NaScHfTiO6 (F-43m)

NaScHfTiO6 was modelled from NaLaHfTiO6 (F-43m) by replacing La by Sc.

How was it computed?
We optimised the atoms and lattice with plane-wave r2SCAN in VASP, keeping the symmetry. We then ran the hybrid HSE06 (VASP) on the result. For comparison we relaxed it with PBEsol (GPAW) and the machine-learned potential MACE-MPA-0.

Computing times, on virtual CPUs of a shared Intel Xeon server
Method | k-points | One run
r2SCAN (VASP) | 6×6×6 | not given
r2SCAN (GPAW) | 6×6×6 | 4.8 min on 8 CPUs
PBEsol (GPAW) | 6×6×6 | 2.5 min on 2 CPUs
HSE06 (VASP) | 3×3×3 | not given
MACE-MPA-0 | n/a | under 1 s on 1 CPU
One run is the wall time to compute the 10-atom cell from scratch, at fixed geometry with those k-points, plus any analysis of its bands, orbitals and charges, which differs between methods.

A machine-learned potential finds that this structure, once disturbed, distorts and gains at least 366 meV per atom.

Where are the atoms?
data_NaScHfTiO6
_symmetry_space_group_name_H-M 'F-43m'
_symmetry_Int_Tables_number 216
_cell_length_a 7.847
_cell_length_b 7.847
_cell_length_c 7.847
_cell_angle_alpha 90
_cell_angle_beta 90
_cell_angle_gamma 90
loop_
_atom_site_label
_atom_site_fract_x
_atom_site_fract_y
_atom_site_fract_z
O1 0 0 0.2563
Na1 0.25 0.25 0.75
Ti1 0 0 0.5
Sc1 0.25 0.25 0.25
Hf1 0 0 0

Hf has 6 O at 2.01 Å; Ti has 6 O at 1.91 Å.

What is known of its stability?
At 0 K, MACE-MPA-0 finds it unstable, with imaginary vibration at the zone centre (down to 330i cm⁻¹).

What does the calculation predict?
Property | r2SCAN | HSE06 | PBEsol | MACE-MPA-0
Band gap (eV) | 1.46 | 2.45 | 1.15 | n/a
Formation energy (eV/atom) | −3.040 | n/a | −2.745 | −2.884
Volume per atom (Å³) | 12.08 | n/a | 12.14 | 12.40
Harmonic-mean electron mass (m_e) | 0.758 | n/a | 0.681 | n/a

In r2SCAN the gap is direct; the valence edge is mainly O p; the conduction edge is mainly Sc d.